Crystal record: AgCd2AlSe4 (P1)

This crystal was derived from CuCd2InSe4 (Cm) by replacing Cu by Ag, then replacing In by Al, then rearranging the Cd and Al atoms into a pattern of space group P1.

VASP relaxed the cell in HSE06, with PBE PAW potentials (Al, Se, Ag, Cd), a 450 eV cutoff, Gaussian smearing of 0.02 eV, 25% exact exchange screened at 0.2 1/Å, and energies, forces and stresses corrected to twice the k-points along each axis by r2SCAN's change. A copy was also relaxed with r2SCAN (VASP).

Computing times, on virtual CPUs of a shared Intel Xeon server
Method | k-points | One run
HSE06 (VASP) | 2×2×2 | 8.5 min on 16 CPUs
r2SCAN (VASP) | 4×4×4 | 4.1 min on 8 CPUs
MS2 (VASP) | 4×4×4 | 6.4 min on 8 CPUs
TASK (VASP) | 4×4×4 | 3.7 min on 8 CPUs
HSEsol (VASP) | 2×2×2 | 3.3 min on 16 CPUs
One run is the wall time to compute the 16-atom cell from scratch, at fixed geometry with those k-points, plus any analysis of its bands, orbitals and charges, which differs between methods. Semilocal runs correct the energies, forces and stresses of HSE06 (VASP) for a coarse k-mesh, and a single run's time leaves them out.

The HSE06 k-mesh is coarse, which can put its gap about 0.05 eV off.

The crystal is triclinic (P1). Its primitive cell in extended XYZ format, in Å:
16
Lattice="7.8531 2.0706 -0.0187 4.4297 -2.1468 6.4852 0.0445 -8.4459 0.015" pbc="T T T"
Ag 4.562 -10.505 6.49
Ag 7.896 -2.107 0.076
Se 6.064 -6.471 1.884
Se 5.837 -2.05 1.864
Se 8.391 -4.323 4.704
Se 8.186 -8.52 4.358
Se 4.348 -8.414 4.954
Se 4.032 -4.216 5.154
Se 2.42 -0.179 1.203
Se 2.475 -4.122 1.183
Cd 3.759 -6.394 0.576
Cd 9.833 -6.454 3.817
Cd 9.735 -2.155 3.762
Cd 5.936 -4.33 3.482
Al 3.709 -2.12 0.657
Al 5.986 -8.451 3.254

Method | Band gap (eV) | Formation energy (eV/atom) | Volume per atom (Å³)
HSE06 | 1.05 | −0.722 | 26.94
r2SCAN | 0.53 | −0.705 | 26.73

In HSE06 the gap is direct in this ordered cell; the valence edge is mainly Se p and Ag d. PBEsol in the program VASP disagrees on the band gap, giving 0.06 eV. Local-orbital AM05 in the program SIESTA disagrees on the band gap, giving 0.12 eV.

At 0 K, the machine-learned potential PET-OMat-S finds no imaginary vibration at the zone centre.